Relaxed structures: ScMnNi4

In ScMnNi4, every Mn atom was replaced by Ti, Cd or Re. Each began in the structure of ScMnNi4, and the atoms and the lattice relaxed within its symmetry.

ScMnNi4 (F-43m), spin-polarized, relaxed in r2SCAN+rVV10:
{"group": "F-43m", "cell": {"a": 6.705}, "sites": [["Mn", "4c", 0.25, 0.25, 0.25], ["Ni", "16e", 0.1244, 0.1244, 0.6244], ["Sc", "4a", 0, 0, 0]]}

ScMnNi4 (F-43m), spin-polarized, relaxed in HSE03:
{"group": "F-43m", "cell": {"a": 6.786}, "sites": [["Mn", "4c", 0.25, 0.25, 0.25], ["Ni", "16e", 0.1243, 0.1243, 0.6243], ["Sc", "4a", 0, 0, 0]]}

ScTiNi4 (F-43m), relaxed in PBEsol:
{"group": "F-43m", "cell": {"a": 6.717}, "sites": [["Ni", "16e", 0.1248, 0.1248, 0.6248], ["Sc", "4a", 0, 0, 0], ["Ti", "4c", 0.25, 0.25, 0.25]]}

ScTiNi4 (F-43m), relaxed in r2SCAN+rVV10:
{"group": "F-43m", "cell": {"a": 6.728}, "sites": [["Ni", "16e", 0.1247, 0.1247, 0.6247], ["Sc", "4a", 0, 0, 0], ["Ti", "4c", 0.25, 0.25, 0.25]]}

ScTiNi4 (F-43m), relaxed in HSE03:
{"group": "F-43m", "cell": {"a": 6.757}, "sites": [["Ni", "16e", 0.1246, 0.1246, 0.6246], ["Sc", "4a", 0, 0, 0], ["Ti", "4c", 0.25, 0.25, 0.25]]}

ScCdNi4 (F-43m), relaxed in r2SCAN+rVV10:
{"group": "F-43m", "cell": {"a": 6.786}, "sites": [["Cd", "4c", 0.25, 0.25, 0.25], ["Ni", "16e", 0.1245, 0.1245, 0.6245], ["Sc", "4a", 0, 0, 0]]}

ScCdNi4 (F-43m), relaxed in HSE03:
{"group": "F-43m", "cell": {"a": 6.831}, "sites": [["Cd", "4c", 0.25, 0.25, 0.25], ["Ni", "16e", 0.1246, 0.1246, 0.6246], ["Sc", "4a", 0, 0, 0]]}

ScReNi4 (F-43m), spin-polarized, relaxed in PBEsol:
{"group": "F-43m", "cell": {"a": 6.661}, "sites": [["Ni", "16e", 0.1243, 0.1243, 0.6243], ["Re", "4c", 0.25, 0.25, 0.25], ["Sc", "4a", 0, 0, 0]]}

ScReNi4 (F-43m), spin-polarized, relaxed in r2SCAN+rVV10:
{"group": "F-43m", "cell": {"a": 6.69}, "sites": [["Ni", "16e", 0.125, 0.125, 0.625], ["Re", "4c", 0.25, 0.25, 0.25], ["Sc", "4a", 0, 0, 0]]}

ScReNi4 (F-43m), spin-polarized, relaxed in HSE06:
{"group": "F-43m", "cell": {"a": 6.752}, "sites": [["Ni", "16e", 0.1247, 0.1247, 0.6247], ["Re", "4c", 0.25, 0.25, 0.25], ["Sc", "4a", 0, 0, 0]]}

ScReNi4 (F-43m), spin-polarized, relaxed in HSE03:
{"group": "F-43m", "cell": {"a": 6.754}, "sites": [["Ni", "16e", 0.1247, 0.1247, 0.6247], ["Re", "4c", 0.25, 0.25, 0.25], ["Sc", "4a", 0, 0, 0]]}

ScCdNi4 (F-43m), held on the lattice of ScMnNi4, relaxed in r2SCAN:
{"group": "F-43m", "cell": {"a": 6.729}, "sites": [["Cd", "4c", 0.25, 0.25, 0.25], ["Ni", "16e", 0.1245, 0.1245, 0.6245], ["Sc", "4a", 0, 0, 0]]}

ScCdNi4 (F-43m), held on the lattice of ScMnNi4, relaxed in PBEsol:
{"group": "F-43m", "cell": {"a": 6.675}, "sites": [["Cd", "4c", 0.25, 0.25, 0.25], ["Ni", "16e", 0.1246, 0.1246, 0.6246], ["Sc", "4a", 0, 0, 0]]}

ScCdNi4 (F-43m), held on the lattice of ScMnNi4, relaxed in r2SCAN+rVV10:
{"group": "F-43m", "cell": {"a": 6.705}, "sites": [["Cd", "4c", 0.25, 0.25, 0.25], ["Ni", "16e", 0.1245, 0.1245, 0.6245], ["Sc", "4a", 0, 0, 0]]}

ScCdNi4 (F-43m), held on the lattice of ScMnNi4, relaxed in HSE03:
{"group": "F-43m", "cell": {"a": 6.786}, "sites": [["Cd", "4c", 0.25, 0.25, 0.25], ["Ni", "16e", 0.1246, 0.1246, 0.6246], ["Sc", "4a", 0, 0, 0]]}
